Relaxed structures: MgRuNiGa

One point defect at a time was put into MgRuNiGa: Ni vacancy; Mg-on-Ga antisite; Ni-on-Ga antisite. The perfect cell has 32 atoms. Its lattice was held, and the atoms relaxed.

A neutral Ni vacancy in MgRuNiGa (F-43m), 32-atom cell, relaxed in r2SCAN:
{"group": "F-43m", "cell": {"a": 11.919}, "sites": [["Ga", "16e", 0.1237, 0.1237, 0.3763], ["Ga", "16e", 0.1244, 0.1244, 0.8756], ["Mg", "16e", 0.1242, 0.1242, 0.1242], ["Mg", "16e", 0.13, 0.13, 0.63], ["Ni", "4c", 0.25, 0.25, 0.25], ["Ni", "24f", 0, 0, 0.2511], ["Ru", "4a", 0, 0, 0], ["Ru", "4b", 0, 0, 0.5], ["Ru", "24g", 0.0038, 0.25, 0.25]]}

A neutral Ni vacancy in MgRuNiGa (F-43m), 32-atom cell, relaxed in PBEsol:
{"group": "F-43m", "cell": {"a": 11.89}, "sites": [["Ga", "16e", 0.1237, 0.1237, 0.3763], ["Ga", "16e", 0.1244, 0.1244, 0.8756], ["Mg", "16e", 0.1242, 0.1242, 0.1242], ["Mg", "16e", 0.1305, 0.1305, 0.6305], ["Ni", "4c", 0.25, 0.25, 0.25], ["Ni", "24f", 0, 0, 0.2513], ["Ru", "4a", 0, 0, 0], ["Ru", "4b", 0, 0, 0.5], ["Ru", "24g", 0.004, 0.25, 0.25]]}

A neutral Mg-on-Ga antisite in MgRuNiGa (F-43m), 32-atom cell, relaxed in r2SCAN:
{"group": "F-43m", "cell": {"a": 11.919}, "sites": [["Ga", "4c", 0.25, 0.25, 0.25], ["Ga", "24f", 0, 0, 0.2507], ["Mg", "4a", 0, 0, 0], ["Mg", "4b", 0, 0, 0.5], ["Mg", "4d", 0.25, 0.25, 0.75], ["Mg", "24g", 0.0015, 0.25, 0.75], ["Ni", "16e", 0.1225, 0.1225, 0.6225], ["Ni", "16e", 0.1255, 0.1255, 0.1255], ["Ru", "16e", 0.122, 0.122, 0.878], ["Ru", "16e", 0.1255, 0.1255, 0.3745]]}

A neutral Mg-on-Ga antisite in MgRuNiGa (F-43m), 32-atom cell, relaxed in PBEsol:
{"group": "F-43m", "cell": {"a": 11.89}, "sites": [["Ga", "4c", 0.25, 0.25, 0.25], ["Ga", "24f", 0, 0, 0.2507], ["Mg", "4a", 0, 0, 0], ["Mg", "4b", 0, 0, 0.5], ["Mg", "4d", 0.25, 0.25, 0.75], ["Mg", "24g", 0.0017, 0.25, 0.75], ["Ni", "16e", 0.1223, 0.1223, 0.6223], ["Ni", "16e", 0.1255, 0.1255, 0.1255], ["Ru", "16e", 0.1219, 0.1219, 0.8781], ["Ru", "16e", 0.1255, 0.1255, 0.3745]]}

A neutral Ni-on-Ga antisite in MgRuNiGa (F-43m), 32-atom cell, relaxed in r2SCAN:
{"group": "F-43m", "cell": {"a": 11.919}, "sites": [["Ga", "4c", 0.25, 0.25, 0.25], ["Ga", "24f", 0, 0, 0.2499], ["Mg", "4a", 0, 0, 0], ["Mg", "4b", 0, 0, 0.5], ["Mg", "24g", 0.0012, 0.25, 0.75], ["Ni", "4d", 0.25, 0.25, 0.75], ["Ni", "16e", 0.1246, 0.1246, 0.1246], ["Ni", "16e", 0.1256, 0.1256, 0.6256], ["Ru", "16e", 0.1253, 0.1253, 0.3747], ["Ru", "16e", 0.1267, 0.1267, 0.8733]]}

A neutral Ni-on-Ga antisite in MgRuNiGa (F-43m), 32-atom cell, relaxed in PBEsol:
{"group": "F-43m", "cell": {"a": 11.89}, "sites": [["Ga", "4c", 0.25, 0.25, 0.25], ["Ga", "24f", 0, 0, 0.2499], ["Mg", "4a", 0, 0, 0], ["Mg", "4b", 0, 0, 0.5], ["Mg", "24g", 0.0013, 0.25, 0.75], ["Ni", "4d", 0.25, 0.25, 0.75], ["Ni", "16e", 0.1246, 0.1246, 0.1246], ["Ni", "16e", 0.1257, 0.1257, 0.6257], ["Ru", "16e", 0.1253, 0.1253, 0.3747], ["Ru", "16e", 0.1267, 0.1267, 0.8733]]}
